Monoclinic Na3TaO4 from first principles

This crystal was modelled from Li3TaO4 (C2/m) by replacing Li by Na.

We optimised the atoms and lattice with plane-wave r2SCAN in our DFT code, keeping the symmetry. We then ran the hybrid HSE06 (our DFT code) on the result. For comparison we relaxed it with PBEsol (our DFT code) and the machine-learned potential SevenNet-l3i5.

Computing times, on virtual CPUs of a shared AMD EPYC server
Method | k-points | One run
r2SCAN (our DFT code) | 9×9×5 | 76 s on 1 CPU
PBEsol (our DFT code) | 9×9×5 | 40 s on 1 CPU
v2-sregTM (VASP) | 9×9×5 | not given
r2SCAN+D3(BJ)-ATM (our DFT code) | 9×9×5 | 30 s on 1 CPU
B1WC (VASP) | 5×5×3 | not given
HSE06 (our DFT code) | 5×5×3 | 33 s on 1 CPU
HSE06+BSE (VASP) | 8×8×5 | not given
SevenNet-l3i5 | n/a | under 1 s on 1 CPU
One run is the wall time to compute the 8-atom cell from scratch, at fixed geometry with those k-points, plus any analysis of its bands, orbitals and charges, which differs between methods. The time of a method with +BSE in its name includes its semilocal bands and screening, but not the run whose gap it borrows.

Property | r2SCAN | HSE06 | PBEsol | SevenNet-l3i5
Band gap (eV) | 2.94 | 3.98 | 2.44 | n/a
Formation energy (eV/atom) | −2.443 | n/a | −2.258 | −2.232
Volume per atom (Å³) | 11.76 | n/a | 11.82 | 12.20
Bulk modulus (GPa) | n/a | n/a | 83 | 79
Mean electronic permittivity | 3.32 | n/a | 3.58 | n/a
Shear modulus (GPa) | n/a | n/a | 55 | 50
Debye temperature from elasticity (K) | n/a | n/a | 457 | 438

In r2SCAN the gap is indirect; the valence edge is mainly O p; the conduction edge is mainly Ta d. Excitons were added by the Bethe-Salpeter equation (HSE06+BSE, in VASP), on r2SCAN bands moved rigidly to the gap of HSE06. In tests, such excitons' binding energies lay 10 to 90% above those of published calculations. The ions are held still. In a polar crystal their screening weakens the real binding, at times severalfold if it is well under 1 eV. The equation's k-mesh and limited bands can put its refractive index 5% off, or 10% near the absorption edge. HSE06's gap is often 1 to 3 eV too narrow in a wide-gap crystal, and about 1 eV in a thin film, which puts the excitons too low by as much, and an index up to 15% too high. In HSE06+BSE, the lowest direct exciton's binding energy is 1.42 eV and the mean refractive index at 589 nm is 1.96. The binding energy counts from the smallest direct gap, and that exciton is dark or weak.

At 0 K, r2SCAN finds it unstable, with imaginary vibration at the zone centre (down to 54i cm⁻¹).

The crystal is monoclinic (C2/m). Its primitive cell in extended XYZ format, in Å:
8
Lattice="-5.6481 -0.1072 -0.0199 -4.7224 -3.1002 -0.0199 1.1852 0.3666 5.5379" pbc="T T T"
Na 0 0 0
Na -1.767 -0.547 4.256
Na -7.418 -2.294 1.242
O -0.578 -0.179 2.227
O -8.608 -2.662 3.271
O -3.838 -1.187 0.98
O -5.348 -1.654 4.518
Ta -4.593 -1.42 2.749

Na has 6 O at 2.31 to 2.53 Å; Ta has 6 O at 1.94 to 2.06 Å.